Relaxed structures: Sr2TiNbO6

One point defect at a time was put into Sr2TiNbO6: O vacancy (next to 1 Nb and 1 Ti); O vacancy (next to 2 Ti); C interstitial. The perfect cell has 30 atoms. Its lattice was held, and the atoms relaxed.

A neutral O vacancy (next to 1 Nb and 1 Ti) in Sr2TiNbO6 (P4/mmm), 30-atom cell, relaxed in PBEsol (VASP):
29
Lattice="-3.9706 -3.9548 -3.9548 -3.9706 -3.9548 3.9548 -3.9706 7.9095 0" pbc="T T T"
O -3.976 -3.901 -1.982
Sr -5.979 -1.972 -1.955
O -3.97 -0.056 -1.996
O -7.941 0.001 -1.988
Sr -5.956 1.984 -1.966
Sr -5.946 5.93 -1.967
Nb -7.943 -7.899 0
Ti -7.953 -3.956 0
O -5.975 -4.001 0
Ti -3.963 -3.941 0
O -8.023 -2.002 0
O -3.971 -1.992 0
O -5.964 -0.061 0
Nb -7.95 0.017 0
Nb -3.976 -0.01 0
O -9.931 0.113 0
O -1.973 0.05 0
O -7.868 2.008 0
O -4.044 1.974 0
O -1.964 3.82 0
Ti -3.965 3.943 0
O -5.947 4.012 0
O -3.848 5.926 0
O -3.976 -3.901 1.982
Sr -5.979 -1.972 1.955
O -3.97 -0.056 1.996
O -7.941 0.001 1.988
Sr -5.956 1.984 1.966
Sr -5.946 5.93 1.967

A neutral O vacancy (next to 2 Ti) in Sr2TiNbO6 (P4/mmm), 30-atom cell, relaxed in PBEsol (VASP):
{"group": "C2/m", "cell": {"a": 11.208, "b": 7.91, "c": 8.85, "beta": 108.23}, "sites": [["Nb", "2d", 0, 0.5, 0.5], ["Nb", "4i", 0.1662, 0, 0.1671], ["O", "2a", 0, 0, 0], ["O", "4h", 0, 0.2479, 0.5], ["O", "4i", 0.0732, 0.5, 0.3201], ["O", "4i", 0.0785, 0, 0.3309], ["O", "4i", 0.17, 0, 0.6643], ["O", "4i", 0.1714, 0.5, 0.6577], ["O", "4i", 0.2419, 0.5, 0.9959], ["O", "8j", 0.1624, 0.253, 0.1624], ["Sr", "4f", 0.25, 0.25, 0.5], ["Sr", "8j", 0.0836, 0.2464, 0.8301], ["Ti", "2c", 0, 0, 0.5], ["Ti", "4i", 0.1718, 0.5, 0.1719]]}

A neutral C interstitial in Sr2TiNbO6 (P4/mmm), 30-atom cell, relaxed in PBEsol (VASP):
31
Lattice="-3.9706 -3.9548 -3.9548 -3.9706 -3.9548 3.9548 -3.9706 7.9095 0" pbc="T T T"
O -4.148 -3.919 -2.104
Sr -5.964 -1.982 -2.055
O -3.971 0 -2.059
Sr -5.948 1.868 -2.136
Sr -5.954 -5.77 -1.955
O -7.697 -0.012 -2.007
C -5.956 3.955 -0.612
O -7.892 -5.916 -0.082
Ti -7.941 -3.955 -0.079
O -5.994 -3.897 -0.139
O -7.99 -1.994 -0.082
O -9.926 0 -0.111
Nb -7.934 0.008 -0.075
O -5.925 -0.026 -0.055
Nb -3.971 0 -0.068
O -2.016 0.026 -0.055
Ti -4.016 3.931 -0.063
Ti -7.896 3.979 -0.063
O -3.948 -1.968 -0.032
O -7.973 1.987 -0.049
O -3.993 1.968 -0.032
O -3.939 5.923 -0.049
O -5.956 3.955 0.775
Sr -5.964 -5.822 1.819
O -4.215 -3.942 1.947
Sr -5.948 -1.973 1.9
O -7.764 -0.036 1.851
O -3.971 0 1.908
Sr -5.957 1.815 2
O -5.918 -0.057 3.816
Nb -3.978 -3.963 3.88
